Crystal record: HfTiNb4 (Amm2)

This crystal was built from TiNb2 (C2/m) by making a 1 + 1 superlattice of Ti and Hf (001) planes ({110} on the underlying cubic axes).

How was it computed?
Our DFT code relaxed the cell in r2SCAN, with our DFT code's soft PAW datasets, plane waves to 500 eV, Gaussian smearing of 0.1 eV. A copy was also relaxed with the hybrid HSE06 (our DFT code), PBEsol (our DFT code) and the machine-learned potential PET-OMat-S.

Computing times, on virtual CPUs of a shared AMD EPYC server
Method | k-points | One run
r2SCAN (our DFT code) | 12×8×12 | 3.4 min on 1 CPU
r2SCAN (VASP) | 12×8×12 | not given
PBEsol (our DFT code) | 12×8×12 | 2.1 min on 1 CPU
r2SCAN+SOC (our DFT code) | 12×8×12 | 2.5 min on 4 CPUs
HSE06 (our DFT code) | 11×8×11 | 60 s on 16 CPUs
HISS (our DFT code) | 11×8×11 | 71 s on 16 CPUs
PET-OMat-S | n/a | under 1 s on 1 CPU
One run is the wall time to compute the 6-atom cell from scratch, at fixed geometry with those k-points, plus any analysis of its bands, orbitals and charges, which differs between methods.

HSE06 tends to make a metal's bands too wide and its moments too large, so a GGA is often nearer to measurement. The density of states is a broadened average over interpolated bands, and can be 20% or more from the value at the Fermi level itself.

Where are the atoms?
data_HfTiNb4
_symmetry_space_group_name_H-M 'Amm2'
_symmetry_Int_Tables_number 38
_cell_length_a 4.908
_cell_length_b 3.376
_cell_length_c 13.41
_cell_angle_alpha 90
_cell_angle_beta 90
_cell_angle_gamma 90
loop_
_atom_site_label
_atom_site_fract_x
_atom_site_fract_y
_atom_site_fract_z
Hf1 0 0 0.0821
Ti1 0.5 0 0.9174
Nb1 0.5 0 0.2464
Nb2 0 0 0.7585
Nb3 0 0 0.4077
Nb4 0.5 0 0.588

What does the calculation predict?
Property | r2SCAN | HSE06 | PBEsol | PET-OMat-S
Formation energy (eV/atom) | 0.070 | 0.105 | 0.059 | 0.062
Volume per atom (Å³) | 18.52 | 18.47 | 17.94 | 18.78
Bulk modulus (GPa) | n/a | n/a | n/a | 130
Density of states within 0.4 eV of E_F (states/eV per atom) | 1.38 | 1.08 | 1.45 | n/a

It has no band gap in r2SCAN. It has none in HSE06 or HISS either.

What is known of its stability?
At 0 K, PET-OMat-S finds no imaginary vibration in a supercell of 48 atoms. In r2SCAN it is unstable against its elements.